LaNiPt3Ga6 (P-6m2)

This crystal was derived from LaPt4Ga6 (P-6m2) by replacing 25% of the Pt by Ni in an ordered pattern.

Method
We optimised the atoms and lattice with plane-wave r2SCAN, keeping the symmetry. For comparison we relaxed it with the hybrid HSE06 and the machine-learned potential SevenNet-0.

Computing times, on virtual CPUs of a shared AMD EPYC server
Method | k-points | One run
r2SCAN | 5×5×8 | 91 s on 1 CPU
HSE06 | 5×5×8 | 82 s on 8 CPUs
SevenNet-0 | n/a | under 1 s on 1 CPU
One run is the wall time to compute the 11-atom cell from scratch, at fixed geometry with those k-points, plus any analysis of its bands, orbitals and charges, which differs between methods.

The properties listed below are for a state with no moment on Ni. HSE06 tends to make a metal's bands too wide and its moments too large, so a GGA is often nearer to measurement. The density of states is a broadened average over interpolated bands, and can be 20% or more from the value at the Fermi level itself.

Structure
{"space_group": "P-6m2 (No. 187)", "abc_angstrom": [7.287, 7.287, 3.976], "angles": [90, 90, 120], "sites": [["Ga", "3j", 0.1916, 0.3831, 0], ["Ga", "3k", 0.2564, 0.1282, 0.5], ["La", "1e", 0.6667, 0.3333, 0], ["Ni", "1a", 0, 0, 0], ["Pt", "3k", 0.0718, 0.5359, 0.5]]}

Properties
Property | r2SCAN | HSE06 | SevenNet-0
Formation energy (eV/atom) | −0.754 | −0.831 | −0.732
Volume per atom (Å³) | 16.62 | 16.66 | 17.23
Bulk modulus (GPa) | 139 | n/a | 116
Density of states within 0.4 eV of E_F (states/eV per atom) | 0.34 | 0.29 | n/a
Shear modulus (GPa) | 49 | n/a | 21
Debye temperature from elasticity (K) | 278 | n/a | 185

It has no band gap in r2SCAN. It has none in HSE06 either.

Stability
At 0 K, PBEsol in a DFT program finds no imaginary vibration at the zone centre.